Relaxed structures: CaZnTeO5

Films of CaZnTeO5 were cut with (010) or (110) faces. Each has the bulk's composition, and bare surfaces. Indices refer to the conventional cell of the ordered crystal (C2/c). The in-plane lattice was held at the bulk's, and all atoms relaxed.

CaZnTeO5 (C2/c), relaxed in PBEsol:
{"group": "C2/c", "cell": {"a": 6.698, "b": 9.21, "c": 7.444, "beta": 115.15}, "sites": [["Ca", "4e", 0, 0.3305, 0.75], ["O", "4e", 0, 0.0724, 0.75], ["O", "8f", 0.0976, 0.1965, 0.086], ["O", "8f", 0.1965, 0.4558, 0.4168], ["Te", "4a", 0, 0, 0], ["Zn", "4e", 0, 0.3084, 0.25]]}

The (010) surface of CaZnTeO5 (C2/c), 9.2 Å film, relaxed in HSE06:
32
Lattice="7.4557 -0.0702 0 -2.9123 6.153 0 0 0 21.2255" pbc="T T F"
O 1.858 2.13 6.595
O -1.043 3.988 6.595
Zn 5.592 -0.053 6.873
Ca 1.864 -0.018 7.171
O 6.459 1.302 7.561
O 1.812 4.746 7.561
O 4.136 3.024 7.653
Te 2.262 2.952 8.176
Te -1.446 3.166 8.176
O 0.408 3.059 8.892
O 2.558 1.233 8.99
O -1.743 4.885 8.99
O 5.641 2.284 9.9
O 2.631 3.764 9.9
Ca 5.592 -0.053 10.096
Zn 1.864 -0.018 10.342
Zn 4.136 3.024 10.883
Ca 0.408 3.059 11.13
O 0.359 0.723 11.325
O 0.457 5.395 11.325
O 3.441 1.773 12.235
O 4.83 4.275 12.235
O 5.592 -0.053 12.334
Te 3.738 0.054 13.05
Te 4.534 5.993 13.05
O 1.864 -0.018 13.572
O -0.46 1.704 13.665
O 1.275 4.414 13.665
Ca 4.136 3.024 14.054
Zn 0.408 3.059 14.353
O 4.141 0.876 14.631
O 4.13 5.172 14.631

The (010) surface of CaZnTeO5 (C2/c), 9.2 Å film, relaxed in PBEsol:
32
Lattice="7.4442 0.0019 0 -2.8486 6.0627 0 0 0 21.2255" pbc="T T F"
O 1.863 2.132 6.562
O -0.989 3.931 6.562
Zn 5.583 0.001 7.021
Ca 1.861 0 7.15
O 6.592 1.323 7.529
O 1.726 4.743 7.529
O 4.159 3.033 7.561
Te 2.287 2.941 8.156
Te -1.413 3.122 8.156
O 0.437 3.032 8.926
O 2.629 1.204 8.977
O -1.756 4.86 8.977
O 5.648 2.298 9.901
O 2.67 3.768 9.901
Ca 5.583 0.001 10.104
Zn 1.861 0 10.325
Zn 4.159 3.033 10.9
Ca 0.437 3.032 11.122
O 0.372 0.735 11.325
O 0.501 5.328 11.325
O 3.391 1.83 12.249
O 4.927 4.236 12.249
O 5.583 0.001 12.3
Te 3.733 0.092 13.069
Te 4.584 5.974 13.069
O 1.861 0 13.665
O -0.572 1.711 13.697
O 1.445 4.353 13.697
Ca 4.159 3.033 14.076
Zn 0.437 3.032 14.204
O 4.157 0.901 14.664
O 4.161 5.165 14.664

The (010) surface of CaZnTeO5 (C2/c), 9.2 Å film, relaxed in r2SCAN:
32
Lattice="7.4094 0.0381 0 -2.8057 6.0526 0 0 0 21.2255" pbc="T T F"
O 1.864 2.166 6.581
O -0.965 3.905 6.581
Zn 5.557 0.029 6.956
Ca 1.852 0.01 7.139
O 6.533 1.335 7.583
O 4.154 3.055 7.597
O 1.775 4.775 7.583
Te 2.29 2.959 8.175
Te -1.391 3.113 8.175
O 0.449 3.036 8.932
O 2.63 1.224 8.971
O -1.731 4.848 8.971
O 5.633 2.342 9.905
O 2.675 3.768 9.905
Ca 5.557 0.029 10.056
Zn 1.852 0.01 10.3
Zn 4.154 3.055 10.926
Ca 0.449 3.036 11.17
O 0.373 0.722 11.32
O 0.526 5.349 11.32
O 5.557 0.029 12.294
O 3.377 1.841 12.255
O 4.932 4.269 12.255
Te 3.717 0.106 13.051
Te 4.592 6.004 13.051
O 1.852 0.01 13.628
O -0.527 1.729 13.643
O 1.426 4.342 13.643
Ca 4.154 3.055 14.086
Zn 0.449 3.036 14.269
O 4.142 0.898 14.644
O 4.166 5.211 14.644

The (110) surface of CaZnTeO5 (C2/c), 10.1 Å film, relaxed in HSE06:
32
Lattice="7.4561 -0.0388 0 -1.4562 5.5345 0 0 0 21.586" pbc="T T F"
O 5.121 3.01 6.526
O 1.39 1.017 6.75
Ca 5.382 5.189 6.913
Zn 1.431 5.404 7.046
O 0.714 3.684 7.1
O 4.618 0.45 7.464
O 6.804 1.605 8.242
Te 1.198 2.247 8.197
Te 4.94 2.239 8.177
O 3.056 2.845 8.255
O 5.276 3.984 9.011
O 1.628 0.843 9.413
O 0.985 3.355 9.769
O 4.781 1.418 9.857
Zn -0.532 4.582 9.87
Ca 3.06 4.66 9.957
Ca 1.187 1.868 11.629
Zn 4.78 1.946 11.716
O -0.533 5.11 11.729
O 3.263 3.173 11.817
O 4.076 0.15 12.173
O 6.428 2.505 12.575
O 1.192 3.683 13.331
O 4.9 4.885 13.344
Te -0.692 4.289 13.408
Te 3.049 4.281 13.389
O 1.086 0.544 14.122
Zn 2.817 1.125 14.54
O 3.534 2.844 14.486
Ca 6.322 1.3 14.673
O 4.314 -0.023 14.836
O -0.873 3.518 15.06

The (110) surface of CaZnTeO5 (C2/c), 10.1 Å film, relaxed in PBEsol:
32
Lattice="7.4442 0.001 0 -1.4243 5.5131 0 0 0 21.586" pbc="T T F"
O 5.16 2.953 6.537
O 1.337 1.043 6.666
Ca 5.415 5.133 6.938
O 0.555 3.712 7.192
Zn 1.358 5.405 7.228
O 4.57 0.389 7.539
Te 1.166 2.214 8.187
Te 4.91 2.216 8.21
O 3.018 2.906 8.202
O 6.78 1.51 8.353
O 5.248 3.995 9.037
O 1.767 0.709 9.277
O 0.981 3.249 9.833
Zn -0.521 4.511 9.839
O 4.688 1.428 9.924
Ca 3.01 4.68 9.904
Ca 1.266 1.855 11.682
Zn 4.798 2.024 11.747
O -0.412 5.107 11.662
O 3.295 3.286 11.753
O 3.934 0.312 12.309
O 6.472 2.541 12.549
O 4.94 5.025 13.233
O 1.258 3.628 13.384
Te -0.634 4.319 13.376
Te 3.11 4.321 13.399
O 1.131 0.633 14.047
Zn 2.918 1.13 14.358
O 3.721 2.822 14.394
Ca 6.305 1.403 14.648
O 2.939 5.492 14.92
O -0.884 3.581 15.049

The (110) surface of CaZnTeO5 (C2/c), 10.1 Å film, relaxed in r2SCAN:
32
Lattice="7.4094 0.021 0 -1.4029 5.5158 0 0 0 21.586" pbc="T T F"
O 5.131 2.962 6.53
O 1.358 1.065 6.671
Ca 5.427 5.151 6.911
O 0.581 3.718 7.201
Zn 1.394 5.404 7.173
O 4.561 0.417 7.536
Te 1.175 2.218 8.19
Te 4.9 2.235 8.201
O 3.015 2.895 8.209
O 6.763 1.552 8.322
O 5.243 4.001 9.016
O 1.75 0.722 9.282
O 0.978 3.245 9.822
Zn -0.512 4.524 9.845
O 4.696 1.461 9.91
Ca 2.996 4.707 9.908
Ca 1.277 1.847 11.678
Zn 4.785 2.03 11.741
O -0.422 5.093 11.676
O 3.296 3.309 11.763
O 3.926 0.316 12.304
O 6.44 2.574 12.57
O 4.92 5.023 13.264
O 1.259 3.659 13.377
Te -0.626 4.319 13.385
Te 3.098 4.336 13.396
O 1.115 0.621 14.05
Zn 2.879 1.15 14.413
O 3.692 2.835 14.385
Ca 6.256 1.424 14.675
O 2.916 5.489 14.915
O -0.857 3.592 15.056
